Relaxed structures: FeSe2

Biaxial strain was applied to FeSe2 in the (010) plane. Positive strain is tensile. The atoms and the rest of the lattice relaxed, so that the only stress is the imposed one.

FeSe2 (Pnnm), relaxed in r2SCAN (VASP):
{"group": "Pnnm", "cell": {"a": 4.782, "b": 5.759, "c": 3.583}, "sites": [["Fe", "2a", 0, 0, 0], ["Se", "4g", 0.2132, 0.3698, 0]]}

FeSe2 (Pnnm), +1% biaxial strain in the (010) plane, relaxed in r2SCAN (VASP):
{"group": "Pnnm", "cell": {"a": 4.83, "b": 5.744, "c": 3.619}, "sites": [["Fe", "2a", 0, 0, 0], ["Se", "4g", 0.2138, 0.3702, 0]]}

FeSe2 (Pnnm), +1% biaxial strain in the (010) plane, relaxed in PBEsol (VASP):
{"group": "Pnnm", "cell": {"a": 4.773, "b": 5.676, "c": 3.584}, "sites": [["Fe", "2a", 0, 0, 0], ["Se", "4g", 0.2197, 0.3672, 0]]}

FeSe2 (Pnnm), +2% biaxial strain in the (010) plane, relaxed in r2SCAN (VASP):
{"group": "Pnnm", "cell": {"a": 4.878, "b": 5.73, "c": 3.654}, "sites": [["Fe", "2a", 0, 0, 0], ["Se", "4g", 0.2142, 0.3706, 0]]}

FeSe2 (Pnnm), +2% biaxial strain in the (010) plane, relaxed in PBEsol (VASP):
{"group": "Pnnm", "cell": {"a": 4.82, "b": 5.659, "c": 3.62}, "sites": [["Fe", "2a", 0, 0, 0], ["Se", "4g", 0.2208, 0.3676, 0]]}

FeSe2 (Pnnm), +3% biaxial strain in the (010) plane, relaxed in r2SCAN (VASP):
{"group": "Pnnm", "cell": {"a": 4.926, "b": 5.717, "c": 3.69}, "sites": [["Fe", "2a", 0, 0, 0], ["Se", "4g", 0.2147, 0.3708, 0]]}

FeSe2 (Pnnm), +3% biaxial strain in the (010) plane, relaxed in PBEsol (VASP):
{"group": "Pnnm", "cell": {"a": 4.867, "b": 5.642, "c": 3.655}, "sites": [["Fe", "2a", 0, 0, 0], ["Se", "4g", 0.2219, 0.3678, 0]]}

FeSe2 (Pnnm), +3% biaxial strain in the (010) plane, other dimensions held, relaxed in r2SCAN (VASP):
{"group": "Pnnm", "cell": {"a": 4.926, "b": 5.759, "c": 3.69}, "sites": [["Fe", "2a", 0, 0, 0], ["Se", "4g", 0.2143, 0.3708, 0]]}

FeSe2 (Pnnm), +3% biaxial strain in the (010) plane, other dimensions held, relaxed in PBEsol (VASP):
{"group": "Pnnm", "cell": {"a": 4.867, "b": 5.694, "c": 3.655}, "sites": [["Fe", "2a", 0, 0, 0], ["Se", "4g", 0.2216, 0.3675, 0]]}
